Relaxed structures: SrCuGe

One point defect at a time was put into SrCuGe: Cu vacancy; Sr-on-Cu antisite; Ge interstitial. The perfect cell has 24 atoms. Its lattice was held, and the atoms relaxed.

A neutral Cu vacancy in SrCuGe (P4/nmm), 24-atom cell, relaxed in r2SCAN:
{"group": "I-4m2", "cell": {"a": 8.73, "c": 14.136}, "sites": [["Cu", "2a", 0, 0, 0], ["Cu", "4f", 0, 0.5, 0.5006], ["Cu", "8g", 0.2487, 0.2487, 0], ["Ge", "8i", 0, 0.2498, 0.0917], ["Ge", "8i", 0, 0.2579, 0.5878], ["Sr", "8i", 0, 0.2426, 0.3467], ["Sr", "8i", 0, 0.249, 0.8396]]}

A neutral Cu vacancy in SrCuGe (P4/nmm), 24-atom cell, relaxed in PBEsol:
{"group": "I-4m2", "cell": {"a": 8.625, "c": 14.068}, "sites": [["Cu", "2b", 0, 0, 0.5], ["Cu", "4f", 0, 0.5, 0.5001], ["Cu", "8g", 0.2478, 0.2478, 0.5], ["Ge", "8i", 0, 0.2499, 0.5921], ["Ge", "8i", 0, 0.255, 0.0864], ["Sr", "8i", 0, 0.2433, 0.845], ["Sr", "8i", 0, 0.2498, 0.3389]]}

A neutral Sr-on-Cu antisite in SrCuGe (P4/nmm), 24-atom cell, relaxed in r2SCAN:
{"group": "I-4m2", "cell": {"a": 8.73, "c": 14.136}, "sites": [["Cu", "2b", 0, 0, 0.5], ["Cu", "4f", 0, 0.5, 0.0007], ["Cu", "8g", 0.2498, 0.2498, 0], ["Ge", "8i", 0, 0.2514, 0.5892], ["Ge", "8i", 0, 0.2763, 0.1074], ["Sr", "2a", 0, 0, 0], ["Sr", "8i", 0, 0.2436, 0.3392], ["Sr", "8i", 0, 0.2598, 0.8358]]}

A neutral Sr-on-Cu antisite in SrCuGe (P4/nmm), 24-atom cell, relaxed in PBEsol:
{"group": "I-4m2", "cell": {"a": 8.625, "c": 14.068}, "sites": [["Cu", "2b", 0, 0, 0.5], ["Cu", "4f", 0, 0.5, 0.5], ["Cu", "8g", 0.2494, 0.2494, 0], ["Ge", "8i", 0, 0.2512, 0.589], ["Ge", "8i", 0, 0.2774, 0.1076], ["Sr", "2a", 0, 0, 0], ["Sr", "8i", 0, 0.2423, 0.3386], ["Sr", "8i", 0, 0.2595, 0.8347]]}

A neutral Ge interstitial in SrCuGe (P4/nmm), 24-atom cell, relaxed in r2SCAN:
25
Lattice="0 8.7303 0 -8.7303 0 0 4.3651 4.3651 7.0679" pbc="T T T"
Cu -2.182 1.978 0.125
Cu -8.522 4.364 0.128
Cu -4.57 4.366 0.125
Cu -2.184 6.756 0.128
Cu -6.547 2.468 0.271
Cu -6.546 6.26 0.271
Cu -4.079 8.731 0.271
Cu -0.287 8.732 0.271
Ge -4.387 2.161 1.441
Ge 0.024 2.159 1.441
Ge -4.388 6.571 1.441
Ge 0.024 6.572 1.44
Sr -2.181 4.367 1.895
Sr -6.546 4.365 2.544
Sr -2.183 8.732 2.544
Sr -6.548 8.73 2.668
Ge -2.185 4.362 4.637
Sr -4.354 6.537 4.981
Sr -0.012 6.535 4.979
Sr -4.355 10.923 4.983
Sr -0.011 10.924 4.981
Ge 2.181 4.366 5.743
Ge -2.182 8.729 5.743
Ge 2.181 8.729 5.918
Ge -2.183 4.365 6.902

A neutral Ge interstitial in SrCuGe (P4/nmm), 24-atom cell, relaxed in PBEsol:
25
Lattice="0 8.6252 0 -8.6252 0 0 4.3126 4.3126 7.0339" pbc="T T T"
Cu -2.158 1.959 0.126
Cu -8.427 4.313 0.125
Cu -4.51 4.311 0.126
Cu -2.156 6.667 0.125
Cu -6.469 2.446 0.254
Cu -6.469 6.179 0.253
Cu -4.023 8.625 0.254
Cu -0.29 8.625 0.253
Ge -4.335 2.134 1.438
Ge 0.021 2.134 1.436
Ge -4.335 6.49 1.436
Ge 0.022 6.491 1.437
Sr -2.156 4.313 1.906
Sr -6.469 4.313 2.535
Sr -2.156 8.625 2.535
Sr -6.469 8.625 2.685
Ge -2.156 4.313 4.623
Sr -4.308 6.464 4.947
Sr -0.005 6.464 4.946
Sr -4.307 10.787 4.947
Sr -0.005 10.786 4.947
Ge 2.156 4.313 5.698
Ge -2.156 8.625 5.698
Ge 2.156 8.625 5.92
Ge -2.157 4.312 6.902
